Pt3Ag2Cu7 (P-4m2)

Pt3Ag2Cu7 was derived from Au3Ag2Cu7 (P-4m2; itself made from AuCu3 by substitution) by replacing Au by Pt.

How was it computed?
Structure relaxed by PBEsol in the program Quantum ESPRESSO. Also run on that structure: r2SCAN (GPAW). Relaxed separately: the machine-learned potential PET-OMat-S.

Computing times, on virtual CPUs of a shared server
Method | k-points | One run
PBEsol (Quantum ESPRESSO) | 9×9×3 | 2.8 min on 8 CPUs
r2SCAN (GPAW) | 9×9×3 | not given
PET-OMat-S | n/a | under 1 s on 1 CPU
One run is the wall time to compute the 12-atom cell from scratch, at fixed geometry with those k-points, plus any analysis of its bands, orbitals and charges, which differs between methods.

The density of states is a broadened average over interpolated bands, and can be 20% or more from the value at the Fermi level itself.

Where are the atoms?
The crystal is tetragonal, P-4m2 (No. 115), with a = 3.707 Å, c = 11.511 Å. Its sites are Cu 2g (1/2, 0, 0.1714), 1b (1/2, 1/2, 0), 2g (0, 1/2, 0.5000), 2f (1/2, 1/2, 0.3436); Ag 2g (0, 1/2, 0.1719); Pt 1a (0, 0, 0), 2e (0, 0, 0.3443).

What is known of its stability?
At 0 K, PET-OMat-S finds no imaginary vibration in a supercell of 48 atoms.

What does the calculation predict?
Method | Formation energy (eV/atom) | Volume per atom (Å³) | Bulk modulus (GPa) | Density of states within 0.4 eV of E_F (states/eV per atom)
PBEsol | −0.053 | 13.18 | n/a | 0.41
PET-OMat-S | −0.072 | 13.79 | 156 | n/a
r2SCAN | n/a | n/a | n/a | 0.35

It has no band gap in PBEsol.